Relaxed structures: Cd3Pb4S3Se4

In Cd3Pb4S3Se4, every Pb atom was replaced by Zn, Sn or Hg. Each began in the structure of Cd3Pb4S3Se4, and the atoms and the lattice relaxed within its symmetry.

Cd3Pb4S3Se4 (R3m), unstable to distortion according to a learned potential, relaxed in r2SCAN (VASP):
{"group": "R3m", "cell": {"a": 4.143, "c": 71.521}, "sites": [["Cd", "3a", 0, 0, 0.1447], ["Cd", "3a", 0, 0, 0.8528], ["Cd", "3a", 0, 0, 0.9988], ["Pb", "3a", 0, 0, 0.2872], ["Pb", "3a", 0, 0, 0.4333], ["Pb", "3a", 0, 0, 0.5679], ["Pb", "3a", 0, 0, 0.7141], ["S", "3a", 0, 0, 0.4992], ["S", "3a", 0, 0, 0.6457], ["S", "3a", 0, 0, 0.7917], ["Se", "3a", 0, 0, 0.074], ["Se", "3a", 0, 0, 0.2084], ["Se", "3a", 0, 0, 0.3544], ["Se", "3a", 0, 0, 0.9279]]}

Cd3Zn4S3Se4 (R3m), unstable to distortion according to a learned potential, relaxed in PBEsol (VASP):
{"group": "R3m", "cell": {"a": 3.752, "c": 65.197}, "sites": [["Cd", "3a", 0, 0, 0.1411], ["Cd", "3a", 0, 0, 0.8565], ["Cd", "3a", 0, 0, 0.9989], ["S", "3a", 0, 0, 0.4988], ["S", "3a", 0, 0, 0.6406], ["S", "3a", 0, 0, 0.7828], ["Se", "3a", 0, 0, 0.0718], ["Se", "3a", 0, 0, 0.2169], ["Se", "3a", 0, 0, 0.3591], ["Se", "3a", 0, 0, 0.9296], ["Zn", "3a", 0, 0, 0.2866], ["Zn", "3a", 0, 0, 0.429], ["Zn", "3a", 0, 0, 0.573], ["Zn", "3a", 0, 0, 0.7153]]}

Cd3Sn4S3Se4 (R3m), unstable to distortion according to a learned potential, relaxed in PBEsol (VASP):
{"group": "R3m", "cell": {"a": 4.061, "c": 69.068}, "sites": [["Cd", "3a", 0, 0, 0.0014], ["Cd", "3a", 0, 0, 0.1469], ["Cd", "3a", 0, 0, 0.856], ["S", "3a", 0, 0, 0.2098], ["S", "3a", 0, 0, 0.3551], ["S", "3a", 0, 0, 0.5009], ["Se", "3a", 0, 0, 0.0718], ["Se", "3a", 0, 0, 0.6448], ["Se", "3a", 0, 0, 0.7902], ["Se", "3a", 0, 0, 0.9262], ["Sn", "3a", 0, 0, 0.2856], ["Sn", "3a", 0, 0, 0.4314], ["Sn", "3a", 0, 0, 0.5672], ["Sn", "3a", 0, 0, 0.7129]]}

Cd3Hg4S3Se4 (R3m), unstable to distortion according to a learned potential, relaxed in PBEsol (VASP):
{"group": "R3m", "cell": {"a": 3.923, "c": 68.092}, "sites": [["Cd", "3a", 0, 0, 0.0014], ["Cd", "3a", 0, 0, 0.1456], ["Cd", "3a", 0, 0, 0.8571], ["Hg", "3a", 0, 0, 0.2851], ["Hg", "3a", 0, 0, 0.4294], ["Hg", "3a", 0, 0, 0.569], ["Hg", "3a", 0, 0, 0.7133], ["S", "3a", 0, 0, 0.2122], ["S", "3a", 0, 0, 0.3564], ["S", "3a", 0, 0, 0.5009], ["Se", "3a", 0, 0, 0.0713], ["Se", "3a", 0, 0, 0.6434], ["Se", "3a", 0, 0, 0.7877], ["Se", "3a", 0, 0, 0.9271]]}

Cd3Hg4S3Se4 (R3m), held on the lattice of Cd3Pb4S3Se4, relaxed in r2SCAN (VASP) (doubtful: a control may not isolate what it is meant to, or may not be quite as described):
{"group": "R3m", "cell": {"a": 4.143, "c": 71.502}, "sites": [["Cd", "3a", 0, 0, 0.1385], ["Cd", "3a", 0, 0, 0.8507], ["Cd", "3a", 0, 0, 0.9945], ["Hg", "3a", 0, 0, 0.2822], ["Hg", "3a", 0, 0, 0.4264], ["Hg", "3a", 0, 0, 0.5668], ["Hg", "3a", 0, 0, 0.7108], ["S", "3a", 0, 0, 0.504], ["S", "3a", 0, 0, 0.648], ["S", "3a", 0, 0, 0.7921], ["Se", "3a", 0, 0, 0.0765], ["Se", "3a", 0, 0, 0.2166], ["Se", "3a", 0, 0, 0.3607], ["Se", "3a", 0, 0, 0.9323]]}

Cd3Hg4S3Se4 (R3m), held on the lattice of Cd3Pb4S3Se4, relaxed in PBEsol (VASP):
{"group": "R3m", "cell": {"a": 4.102, "c": 70.523}, "sites": [["Cd", "3a", 0, 0, 0.002], ["Cd", "3a", 0, 0, 0.1465], ["Cd", "3a", 0, 0, 0.8582], ["Hg", "3a", 0, 0, 0.2856], ["Hg", "3a", 0, 0, 0.4297], ["Hg", "3a", 0, 0, 0.57], ["Hg", "3a", 0, 0, 0.714], ["S", "3a", 0, 0, 0.2112], ["S", "3a", 0, 0, 0.3556], ["S", "3a", 0, 0, 0.4998], ["Se", "3a", 0, 0, 0.0709], ["Se", "3a", 0, 0, 0.6429], ["Se", "3a", 0, 0, 0.7868], ["Se", "3a", 0, 0, 0.9268]]}
